Relaxed structures: In3Ga4AlAs8

One point defect at a time was put into In3Ga4AlAs8: Ga vacancy (site 2 of 4); Al-on-Ga antisite (site 4 of 4); In vacancy (site 3 of 3). The perfect cell has 32 atoms. Its lattice was held, and the atoms relaxed.

In3Ga4AlAs8 (Pm), relaxed in PBE (VASP):
{"group": "Pm", "cell": {"a": 5.893, "b": 4.177, "c": 16.805, "beta": 90.01}, "sites": [["Al", "1a", 0.0042, 0, 0.0061], ["As", "1a", 0.2262, 0, 0.6252], ["As", "1a", 0.2604, 0, 0.1243], ["As", "1a", 0.2634, 0, 0.8893], ["As", "1a", 0.2635, 0, 0.3612], ["As", "1b", 0.7262, 0.5, 0.4884], ["As", "1b", 0.7267, 0.5, 0.7618], ["As", "1b", 0.7616, 0.5, 0.2446], ["As", "1b", 0.7637, 0.5, 0.0052], ["Ga", "1a", 0.0052, 0, 0.2435], ["Ga", "1b", 0.5015, 0.5, 0.3628], ["Ga", "1b", 0.5017, 0.5, 0.8872], ["Ga", "1b", 0.5055, 0.5, 0.1248], ["In", "1a", 0.9974, 0, 0.4892], ["In", "1a", 0.9978, 0, 0.7612], ["In", "1b", 0.4951, 0.5, 0.6252]]}

A neutral Al-on-Ga antisite (site 4 of 4) in In3Ga4AlAs8 (Pm), 32-atom cell, relaxed in PBE (VASP):
32
Lattice="-5.8928 -4.1771 -0.0005 5.8928 -4.1771 0.0005 0.0015 4.1771 16.8045" pbc="T T T"
As 1.394 -6.266 0.091
Al -0.024 -4.177 0.103
As 1.393 -2.089 0.087
Al -0.024 0 0.103
As -1.534 -4.177 2.09
As 4.359 -4.177 2.091
Ga -2.98 -2.089 2.102
Ga 2.914 -2.089 2.099
As 1.41 -6.266 4.123
Ga -0.03 -4.18 4.094
As 1.404 -2.089 4.111
Ga -0.03 0.002 4.094
As -1.56 -4.172 6.067
Al -2.954 -2.089 6.102
Ga 2.938 -2.089 6.098
As -1.56 -0.005 6.067
In 0.015 -4.18 8.216
As -4.272 -2.089 8.202
As 1.612 -2.089 8.208
In 0.015 0.003 8.216
As -1.332 -4.178 10.503
In -2.916 -2.089 10.504
In 2.975 -2.089 10.505
As -1.332 0 10.503
In 0.014 -4.177 12.788
As -4.28 -2.089 12.799
As 1.613 -2.089 12.802
In 0.014 0 12.788
Ga -2.954 -2.089 14.908
Ga 2.939 -2.089 14.911
As -1.549 0 14.944
As 4.344 0 14.944
